Relaxed structures: Cu2ZnAlTe4

One point defect at a time was put into Cu2ZnAlTe4: Al vacancy; Cu vacancy; Al-on-Cu antisite. The perfect cell has 32 atoms. Its lattice was held, and the atoms relaxed.

Cu2ZnAlTe4 (I-42m), relaxed in r2SCAN:
{"group": "I-42m", "cell": {"a": 5.965, "c": 12.166}, "sites": [["Al", "2b", 0, 0, 0.5], ["Cu", "4d", 0, 0.5, 0.25], ["Te", "8i", 0.2497, 0.2497, 0.6301], ["Zn", "2a", 0, 0, 0]]}

Cu2ZnAlTe4 (I-42m), relaxed in PBEsol:
{"group": "I-42m", "cell": {"a": 5.924, "c": 12.036}, "sites": [["Al", "2b", 0, 0, 0.5], ["Cu", "4d", 0, 0.5, 0.25], ["Te", "8i", 0.249, 0.249, 0.1315], ["Zn", "2a", 0, 0, 0]]}

A neutral Al vacancy in Cu2ZnAlTe4 (I-42m), 32-atom cell, relaxed in r2SCAN:
{"group": "I-4m2", "cell": {"a": 8.436, "c": 24.332}, "sites": [["Al", "2a", 0, 0, 0], ["Al", "2c", 0, 0.5, 0.25], ["Al", "2d", 0, 0.5, 0.75], ["Cu", "16j", 0.2417, 0.2486, 0.6229], ["Te", "8i", 0, 0.2379, 0.5611], ["Te", "8i", 0, 0.2484, 0.3147], ["Te", "8i", 0, 0.252, 0.0647], ["Te", "8i", 0, 0.2535, 0.8173], ["Zn", "4e", 0, 0, 0.248], ["Zn", "4f", 0, 0.5, 0.5041]]}

A neutral Al vacancy in Cu2ZnAlTe4 (I-42m), 32-atom cell, relaxed in PBEsol:
{"group": "I-4m2", "cell": {"a": 8.378, "c": 24.072}, "sites": [["Al", "2a", 0, 0, 0], ["Al", "2c", 0, 0.5, 0.25], ["Al", "2d", 0, 0.5, 0.75], ["Cu", "16j", 0.2407, 0.2471, 0.6221], ["Te", "8i", 0, 0.2295, 0.5588], ["Te", "8i", 0, 0.2455, 0.3151], ["Te", "8i", 0, 0.254, 0.8192], ["Te", "8i", 0, 0.2543, 0.0651], ["Zn", "4e", 0, 0, 0.2465], ["Zn", "4f", 0, 0.5, 0.5054]]}

A neutral Cu vacancy in Cu2ZnAlTe4 (I-42m), 32-atom cell, relaxed in r2SCAN:
{"group": "I-4", "cell": {"a": 8.436, "c": 24.332}, "sites": [["Al", "8g", 0.2451, 0.2481, 0.874], ["Cu", "2a", 0, 0, 0], ["Cu", "2b", 0, 0, 0.5], ["Cu", "2c", 0, 0.5, 0.25], ["Cu", "4e", 0, 0, 0.2477], ["Cu", "4f", 0, 0.5, 0.5002], ["Te", "8g", 0.0005, 0.2492, 0.3102], ["Te", "8g", 0.0009, 0.2503, 0.0599], ["Te", "8g", 0.0009, 0.7503, 0.5604], ["Te", "8g", 0.001, 0.2581, 0.8082], ["Zn", "8g", 0.2444, 0.7501, 0.8737]]}

A neutral Cu vacancy in Cu2ZnAlTe4 (I-42m), 32-atom cell, relaxed in PBEsol:
{"group": "I-4", "cell": {"a": 8.378, "c": 24.072}, "sites": [["Al", "8g", 0.2438, 0.2485, 0.8735], ["Cu", "2a", 0, 0, 0], ["Cu", "2b", 0, 0, 0.5], ["Cu", "2c", 0, 0.5, 0.25], ["Cu", "4e", 0, 0, 0.2472], ["Cu", "4f", 0, 0.5, 0.0003], ["Te", "8g", 0.0001, 0.2501, 0.5597], ["Te", "8g", 0.0001, 0.7371, 0.806], ["Te", "8g", 0.0007, 0.7514, 0.3094], ["Te", "8g", 0.0023, 0.2496, 0.0598], ["Zn", "8g", 0.2432, 0.7492, 0.8733]]}

A neutral Al-on-Cu antisite in Cu2ZnAlTe4 (I-42m), 32-atom cell, relaxed in r2SCAN:
{"group": "I-4", "cell": {"a": 8.436, "c": 24.332}, "sites": [["Al", "2d", 0, 0.5, 0.75], ["Al", "8g", 0.2438, 0.2478, 0.3764], ["Cu", "2a", 0, 0, 0], ["Cu", "2b", 0, 0, 0.5], ["Cu", "2c", 0, 0.5, 0.25], ["Cu", "4e", 0, 0, 0.2529], ["Cu", "4f", 0, 0.5, 0.0013], ["Te", "8g", 0.0001, 0.757, 0.8115], ["Te", "8g", 0.0004, 0.749, 0.559], ["Te", "8g", 0.0008, 0.7517, 0.0604], ["Te", "8g", 0.0009, 0.2517, 0.3099], ["Zn", "8g", 0.2416, 0.7521, 0.3767]]}

A neutral Al-on-Cu antisite in Cu2ZnAlTe4 (I-42m), 32-atom cell, relaxed in PBEsol:
{"group": "I-4", "cell": {"a": 8.378, "c": 24.072}, "sites": [["Al", "2d", 0, 0.5, 0.75], ["Al", "8g", 0.2429, 0.2477, 0.3767], ["Cu", "2a", 0, 0, 0], ["Cu", "2b", 0, 0, 0.5], ["Cu", "2c", 0, 0.5, 0.25], ["Cu", "4e", 0, 0, 0.2528], ["Cu", "4f", 0, 0.5, 0.0013], ["Te", "8g", 0.0006, 0.2484, 0.0596], ["Te", "8g", 0.0007, 0.7481, 0.3093], ["Te", "8g", 0.0008, 0.7591, 0.8116], ["Te", "8g", 0.001, 0.251, 0.5582], ["Zn", "8g", 0.2422, 0.7521, 0.3767]]}
